Relaxed structures from a DFT study of Br on Te's site in GeTe (R3m)

They can include metastable forms and reference structures, such as a clean host or a free molecule. Learned potentials proposed many of the starting structures, and made any amorphous part.

A periodic cell (BrGe25Te24, charge -1), relaxed in DD-RSH-CAM:
50
Lattice="0 0 -10.8076 10.4285 6.0209 -3.6025 0 -12.0418 -3.6025" pbc="T T T"
Te 8.315 -7.224 -16.514
Ge 8.151 -4.721 -14.634
Ge 10.414 -1.353 -14.484
Te 4.219 -9.583 -12.957
Te 0.008 -9.611 -12.92
Te 2.085 -6.007 -12.89
Te 6.327 -5.976 -12.914
Te 8.368 -2.467 -12.898
Te 4.2 -2.412 -12.901
Te 6.254 1.211 -12.881
Te 10.425 1.172 -12.94
Ge 10.163 -4.469 -10.978
Ge 6.352 3.668 -10.969
Ge 2.042 -3.662 -10.881
Ge 4.129 0.002 -10.923
Ge 4.065 -7.304 -10.821
Ge 8.732 -6.761 -10.827
Ge 6.175 -3.649 -10.765
Ge 8.327 0.038 -10.801
Te 2.06 -8.477 -9.315
Te 4.133 -4.825 -9.287
Te 2.118 -1.181 -9.34
Te 6.24 -1.145 -9.289
Te 8.409 2.484 -9.348
Te 6.206 -8.411 -9.179
Te 10.399 -1.199 -9.233
Te 8.141 -4.794 -8.998
Ge -0.001 -2.625 -7.45
Ge 2.255 1.272 -7.54
Ge 10.405 1.066 -7.37
Ge 4.087 -2.409 -7.302
Ge 1.99 -6.078 -7.173
Ge 6.191 -6.109 -7.233
Ge 8.303 -2.37 -7.192
Ge 6.229 1.183 -7.216
Br 0.202 0.03 -6.232
Te 4.183 0.023 -5.757
Te 2.011 -10.837 -5.651
Te 2.08 -3.588 -5.725
Te 6.208 -3.582 -5.671
Te 8.352 0.048 -5.696
Te 4.102 -7.27 -5.631
Te 10.399 3.635 -5.63
Ge 4.308 2.47 -3.797
Ge 2.072 -8.439 -3.705
Ge 4.184 -4.88 -3.642
Ge 6.28 -1.266 -3.638
Ge 8.253 2.415 -3.644
Ge 2.029 -1.258 -3.499
Ge 0.074 -0.007 -0.178

A periodic cell (BrGe25Te24, charge +1), relaxed in HSE06:
50
Lattice="0 0 -10.8076 10.4285 6.0209 -3.6025 0 -12.0418 -3.6025" pbc="T T T"
Ge 8.2 -4.75 -14.574
Ge 10.41 -1.257 -14.465
Te 2.104 -6.007 -12.95
Te 6.277 -5.995 -12.985
Te 4.176 -2.391 -12.959
Te 8.349 -2.397 -12.974
Te 0.013 -9.616 -12.95
Te 6.266 1.208 -12.937
Te 8.343 4.815 -12.949
Ge 10.415 3.463 -10.97
Ge 4.153 -7.21 -10.853
Ge 4.161 -0.014 -10.857
Ge 8.309 -0.012 -10.857
Ge 6.292 3.633 -10.869
Ge 2.078 -3.635 -10.842
Ge 6.261 -3.632 -10.812
Ge 10.403 -3.584 -10.814
Te 2.126 -8.42 -9.384
Te 6.293 -8.406 -9.355
Te 2.109 -1.202 -9.35
Te 8.376 2.417 -9.381
Te 0.015 -4.797 -9.345
Te 4.197 -4.809 -9.338
Te 8.354 -4.804 -9.318
Te 6.28 -1.195 -9.345
Te 4.171 2.409 -9.335
Ge 2.239 1.291 -7.398
Ge 4.114 -2.395 -7.263
Ge 6.264 1.183 -7.253
Ge 2.083 -6.038 -7.25
Ge 6.228 -6.047 -7.25
Ge 10.41 -6.03 -7.231
Ge 8.32 -2.41 -7.239
Ge 10.412 1.217 -7.209
Ge 8.316 4.802 -7.226
Br 0.037 0.018 -5.959
Te 0.017 -7.227 -5.753
Te 2.098 -3.61 -5.771
Te 4.202 0.029 -5.784
Te 4.177 -7.221 -5.732
Te 6.28 -3.609 -5.739
Te 8.362 0.016 -5.737
Ge 2.064 -8.434 -3.653
Ge 4.14 -4.839 -3.653
Ge 2.096 -1.24 -3.609
Ge 6.237 -1.195 -3.647
Ge 4.14 2.389 -3.609
Ge 8.306 2.394 -3.65
Te 0.015 -2.404 -2.11
Te 2.102 1.214 -2.117

A periodic cell (BrGe25Te24, atomic moments summing to 0.4 μB), relaxed in HSE06:
50
Lattice="0 0 -10.8076 10.4285 6.0209 -3.6025 0 -12.0418 -3.6025" pbc="T T T"
Ge 6.308 -8.399 -14.562
Ge 8.221 -4.76 -14.562
Te 0.039 -9.619 -12.962
Te 2.114 -6.003 -12.961
Te 6.274 -6.006 -12.994
Te 4.184 -2.381 -12.981
Te 8.362 -2.393 -12.98
Te 4.143 -9.648 -12.884
Te 6.275 1.226 -12.946
Te 8.318 4.802 -12.915
Ge 2.246 -10.742 -11.042
Ge 10.413 3.488 -10.954
Ge 0.004 -7.282 -10.874
Ge 4.166 -7.211 -10.859
Ge 4.176 0.02 -10.878
Ge 8.316 0.003 -10.865
Ge 2.088 -3.612 -10.849
Ge 6.277 -3.632 -10.83
Ge 10.426 -3.591 -10.85
Te 2.127 -8.419 -9.374
Te 0.021 -4.789 -9.355
Te 2.118 -1.176 -9.359
Te 6.289 -1.187 -9.356
Te 8.36 2.419 -9.389
Br 10.329 5.958 -9.413
Te 6.284 -8.412 -9.335
Te 4.208 -4.803 -9.349
Te 8.363 -4.816 -9.332
Ge 6.268 -6.051 -7.282
Ge 2.1 -6.04 -7.266
Ge 10.421 -6.022 -7.267
Ge 4.122 -2.374 -7.274
Ge 6.267 1.193 -7.256
Ge 8.325 4.808 -7.269
Ge 8.344 -2.412 -7.249
Ge 10.423 1.234 -7.23
Te 0.029 -7.228 -5.778
Te 2.106 -3.599 -5.774
Te 6.294 -3.607 -5.75
Te 4.2 0.029 -5.776
Te 8.376 0.019 -5.751
Te 4.199 -7.222 -5.742
Ge 2.102 -8.434 -3.674
Ge 4.157 -4.837 -3.664
Ge 6.247 -1.178 -3.669
Ge 8.322 2.433 -3.681
Ge 2.106 -1.217 -3.644
Ge 4.164 2.403 -3.646
Te 0.011 -2.391 -2.124
Te 2.104 1.213 -2.103

A periodic cell (BrGe25Te24, charge -1), relaxed in HSE06:
50
Lattice="0 0 -10.8076 10.4285 6.0209 -3.6025 0 -12.0418 -3.6025" pbc="T T T"
Te 8.297 -7.24 -16.535
Ge 6.358 -8.36 -14.564
Ge 8.115 -4.703 -14.643
Ge 10.403 -1.346 -14.487
Ge 4.188 -4.867 -14.426
Ge 6.274 -1.26 -14.425
Te 4.217 -9.585 -12.98
Te 6.32 -5.97 -12.962
Te 8.35 -2.462 -12.956
Te 10.424 1.171 -12.961
Te 0.005 -9.6 -12.943
Te 2.087 -6.001 -12.922
Te 4.199 -2.414 -12.909
Te 6.248 1.214 -12.91
Ge 10.427 3.361 -11.056
Ge 10.205 -4.52 -10.92
Ge 2.053 -3.655 -10.854
Ge 4.148 -0.01 -10.88
Ge 4.073 -7.303 -10.785
Ge 8.829 -6.763 -10.792
Ge 8.342 0.04 -10.776
Ge 6.178 -3.635 -10.738
Te 2.051 -8.478 -9.356
Te 2.122 -1.186 -9.363
Te 8.395 2.47 -9.392
Te 4.123 -4.821 -9.305
Te 6.244 -1.145 -9.306
Te 6.16 -8.443 -9.17
Te 10.404 -1.166 -9.224
Te 8.138 -4.795 -9.021
Ge 2.264 1.28 -7.527
Ge 10.403 1.05 -7.352
Ge 4.088 -2.404 -7.284
Ge 6.203 -6.118 -7.213
Ge 8.317 -2.382 -7.178
Ge 6.216 1.182 -7.184
Ge 1.994 -6.063 -7.14
Br 0.186 0.038 -6.303
Te 2.072 -3.583 -5.758
Te 4.163 0.021 -5.791
Te 4.097 -7.266 -5.656
Te 6.209 -3.587 -5.701
Te 8.339 0.04 -5.722
Te 1.99 -10.859 -5.624
Te 10.417 3.638 -5.609
Ge 4.313 2.487 -3.778
Ge 2.074 -8.428 -3.671
Ge 8.262 2.405 -3.616
Ge 2.009 -1.23 -3.445
Ge 0.088 -0.004 -0.169

A periodic cell (BrGe25Te24, charge +1), relaxed in DD-RSH-CAM:
50
Lattice="0 0 -10.8076 10.4285 6.0209 -3.6025 0 -12.0418 -3.6025" pbc="T T T"
Ge 8.208 -4.753 -14.578
Ge 10.41 -1.259 -14.468
Te 6.281 -5.994 -12.981
Te 4.177 -2.392 -12.955
Te 8.35 -2.399 -12.969
Te 0.014 -9.616 -12.946
Te 4.172 -9.632 -12.931
Te 2.105 -6.008 -12.946
Te 6.265 1.207 -12.932
Te 8.343 4.817 -12.944
Ge 10.415 3.47 -10.973
Ge 4.152 -7.21 -10.858
Ge 4.159 -0.014 -10.861
Ge 8.308 -0.012 -10.861
Ge 6.293 3.633 -10.874
Ge 8.314 -7.24 -10.832
Ge 2.075 -3.635 -10.847
Ge 6.261 -3.633 -10.817
Ge 10.401 -3.585 -10.817
Te 2.127 -8.421 -9.38
Te 8.38 2.419 -9.377
Te 0.014 -4.797 -9.338
Te 4.196 -4.807 -9.336
Te 8.354 -4.805 -9.312
Te 2.108 -1.202 -9.346
Te 6.279 -1.195 -9.343
Ge 2.233 1.289 -7.403
Ge 2.083 -6.038 -7.255
Ge 6.228 -6.047 -7.255
Ge 4.114 -2.394 -7.267
Ge 6.263 1.181 -7.258
Ge 10.41 -6.031 -7.235
Ge 8.319 -2.411 -7.243
Ge 10.413 1.218 -7.213
Br 0.039 0.019 -5.951
Te 2.098 -3.609 -5.767
Te 4.2 0.031 -5.779
Te 6.293 3.634 -5.75
Te 0.018 -7.227 -5.75
Te 4.177 -7.22 -5.728
Te 6.281 -3.609 -5.734
Te 8.363 0.016 -5.733
Ge 2.064 -8.435 -3.657
Ge 4.14 -4.84 -3.658
Ge 6.237 -1.197 -3.652
Ge 8.304 2.395 -3.653
Ge 2.097 -1.241 -3.613
Ge 4.138 2.388 -3.613
Te 0.015 -2.402 -2.107
Te 2.101 1.213 -2.114

A periodic cell (BrGe25Te24, atomic moments summing to 0.5 μB), relaxed in DD-RSH-CAM:
50
Lattice="0 0 -10.8076 10.4285 6.0209 -3.6025 0 -12.0418 -3.6025" pbc="T T T"
Ge 8.226 -4.764 -14.567
Te 0.038 -9.622 -12.953
Te 2.114 -6.004 -12.957
Te 6.276 -6.006 -12.986
Te 4.184 -2.381 -12.978
Te 8.364 -2.395 -12.976
Te 4.146 -9.646 -12.883
Te 6.273 1.225 -12.939
Te 8.322 4.803 -12.912
Ge 2.243 -10.743 -11.045
Ge 10.414 3.493 -10.957
Ge 6.313 3.645 -10.962
Ge 0.003 -7.281 -10.879
Ge 4.168 -7.212 -10.866
Ge 2.085 -3.61 -10.855
Ge 10.424 -3.592 -10.853
Ge 4.172 0.017 -10.882
Ge 8.316 0.003 -10.87
Ge 6.277 -3.633 -10.835
Te 2.127 -8.418 -9.37
Te 6.287 -1.188 -9.352
Te 8.363 2.419 -9.381
Br 10.334 5.962 -9.41
Te 6.286 -8.411 -9.331
Te 0.021 -4.787 -9.349
Te 4.206 -4.802 -9.347
Te 8.362 -4.818 -9.326
Te 2.113 -1.176 -9.35
Ge 6.266 -6.053 -7.287
Ge 2.099 -6.039 -7.271
Ge 10.424 -6.02 -7.274
Ge 4.121 -2.374 -7.28
Ge 8.344 -2.414 -7.253
Ge 6.268 1.194 -7.263
Ge 8.326 4.808 -7.276
Ge 10.423 1.235 -7.234
Te 0.029 -7.228 -5.773
Te 2.106 -3.597 -5.77
Te 4.199 0.03 -5.77
Te 4.196 -7.223 -5.735
Te 6.293 -3.607 -5.745
Te 8.375 0.019 -5.746
Ge 2.098 -8.435 -3.68
Ge 4.158 -4.839 -3.668
Ge 6.247 -1.178 -3.674
Ge 4.165 2.404 -3.652
Ge 8.32 2.432 -3.686
Ge 2.104 -1.217 -3.65
Te 0.009 -2.389 -2.12
Te 2.106 1.214 -2.098

A periodic cell (BrGe25Te24, charge -1), relaxed in DD-RSH-CAM:
50
Lattice="0 0 -10.8076 10.4285 6.0209 -3.6025 0 -12.0418 -3.6025" pbc="T T T"
Te 8.303 -7.236 -16.53
Ge 6.356 -8.364 -14.567
Ge 8.13 -4.709 -14.642
Ge 10.408 -1.347 -14.485
Ge 6.275 -1.266 -14.431
Te 4.215 -9.584 -12.973
Te 10.425 1.175 -12.952
Te 0.009 -9.604 -12.937
Te 2.09 -6 -12.913
Te 6.327 -5.969 -12.949
Te 8.361 -2.464 -12.941
Te 4.198 -2.416 -12.906
Te 6.251 1.21 -12.898
Ge 10.185 -4.515 -10.942
Ge 2.047 -3.658 -10.862
Ge 4.14 -0.006 -10.895
Ge 4.07 -7.306 -10.798
Ge 8.793 -6.763 -10.802
Ge 8.338 0.039 -10.785
Ge 6.175 -3.64 -10.749
Te 2.12 -1.183 -9.355
Te 8.406 2.476 -9.382
Te 2.058 -8.473 -9.344
Te 4.128 -4.823 -9.302
Te 6.242 -1.144 -9.302
Te 6.175 -8.434 -9.166
Te 10.403 -1.169 -9.221
Te 8.135 -4.801 -9.012
Ge 0.003 -2.642 -7.451
Ge 2.257 1.274 -7.53
Ge 10.401 1.06 -7.356
Ge 4.086 -2.405 -7.289
Ge 6.198 -6.114 -7.219
Ge 8.311 -2.382 -7.183
Ge 6.218 1.182 -7.196
Ge 1.989 -6.066 -7.149
Br 0.199 0.042 -6.271
Te 4.174 0.023 -5.779
Te 2.075 -3.583 -5.747
Te 6.211 -3.584 -5.688
Te 8.341 0.04 -5.718
Te 1.994 -10.855 -5.635
Te 4.098 -7.265 -5.649
Te 10.407 3.639 -5.617
Ge 4.31 2.48 -3.784
Ge 2.075 -8.431 -3.684
Ge 4.19 -4.872 -3.628
Ge 8.257 2.406 -3.626
Ge 2.015 -1.244 -3.46
Ge 0.082 -0.006 -0.172
